Relaxed structures: TaNbN2

Films of TaNbN2 with (10-10) faces were cut to different thicknesses. Each has the bulk's composition, and bare surfaces. The in-plane lattice was held at the bulk's, and all atoms relaxed.

The (10-10) surface of TaNbN2 (P-3m1), 5.0 Å film, relaxed in PBEsol (Quantum ESPRESSO):
8
Lattice="2.8989 0 0 0 5.8307 0 0 0 17.187" pbc="T T F"
N 0 1.435 6.702
Ta 1.449 0.105 7.356
Nb 1.449 2.843 7.399
N 0 4.416 8.141
N 1.449 1.414 9.046
Nb 0 2.988 9.788
Ta 0 5.726 9.831
N 1.449 4.395 10.485

The (10-10) surface of TaNbN2 (P-3m1), 7.5 Å film, relaxed in PBEsol (Quantum ESPRESSO):
12
Lattice="2.8989 0 0 0 5.8307 0 0 0 19.6991" pbc="T T F"
N 0 1.437 6.721
Ta 1.449 0.084 7.356
Nb 1.449 2.85 7.361
N 0 4.406 8.142
N 1.449 1.434 9
Ta 0 0 9.85
Nb 0 2.915 9.85
N 1.449 4.397 10.699
N 0 1.425 11.557
Nb 1.449 2.98 12.338
Ta 1.449 5.747 12.343
N 0 4.394 12.978

The (10-10) surface of TaNbN2 (P-3m1), 10.0 Å film, relaxed in PBEsol (Quantum ESPRESSO):
16
Lattice="2.8989 0 0 0 5.8307 0 0 0 22.2113" pbc="T T F"
N 0 1.434 6.722
Ta 1.449 0.088 7.361
Nb 1.449 2.844 7.369
N 0 4.404 8.12
N 1.449 1.436 9.01
Nb 0 2.934 9.819
Ta 0 5.819 9.837
N 1.449 4.392 10.712
N 0 1.439 11.5
Ta 1.449 0.012 12.374
Nb 1.449 2.897 12.393
N 0 4.395 13.202
N 1.449 1.427 14.091
Nb 0 2.986 14.843
Ta 0 5.743 14.85
N 1.449 4.397 15.49
